Computed properties of Gd2Hg (P63/mmc)

This crystal was modelled from La2In (P63/mmc) by replacing In by Hg, then replacing La by Gd.

The geometry is from PBEsol (VASP, 500 eV cutoff) under symmetry constraints. Values from the machine-learned potential SevenNet-0 follow a separate relaxation.

Computing times, on virtual CPUs of a shared server
Method | k-points | One run
PBEsol (VASP) | 7×7×5 | 8.1 min on 16 CPUs
SevenNet-0 | n/a | under 1 s on 1 CPU
One run is the wall time to compute the 6-atom cell from scratch, at fixed geometry with those k-points, plus any analysis of its bands, orbitals and charges, which differs between methods.

A machine-learned potential finds that this structure, once disturbed, distorts and gains at least 37 meV per atom. The density of states is a broadened average over interpolated bands, and can be 20% or more from the value at the Fermi level itself. The orbitals' densities at the program's own Fermi level add up to more than the PBEsol density of states. Two such values in three are over 10% too low, and some by half. PBEsol: Without U the 4f levels lie too near the Fermi level. Bulk Gd2Hg was computed with parallel spins. At its relaxed geometry under PBEsol, one antiparallel start ends within 15 meV per magnetic atom, so the true order is left open.

Property | Method and value
Formation energy (eV/atom) | PBEsol gives −0.380, SevenNet-0 gives −0.350
Spin moment per atom (μB) | PBEsol gives 4.82
Volume per atom (Å³) | PBEsol gives 26.71, SevenNet-0 gives 28.40
Density of states at E_F (states/eV per atom) | PBEsol gives 1.34

It has no band gap in PBEsol, and the states at the Fermi level are mainly Gd f and Gd d.

At 0 K, SevenNet-0 finds it unstable against strain.

data_Gd2Hg
_symmetry_space_group_name_H-M 'P63/mmc'
_symmetry_Int_Tables_number 194
_cell_length_a 5.214
_cell_length_b 5.214
_cell_length_c 6.808
_cell_angle_alpha 90
_cell_angle_beta 90
_cell_angle_gamma 120
loop_
_atom_site_label
_atom_site_fract_x
_atom_site_fract_y
_atom_site_fract_z
Hg1 0.3333 0.6667 0.25
Gd1 0 0 0
Gd2 0.6667 0.3333 0.25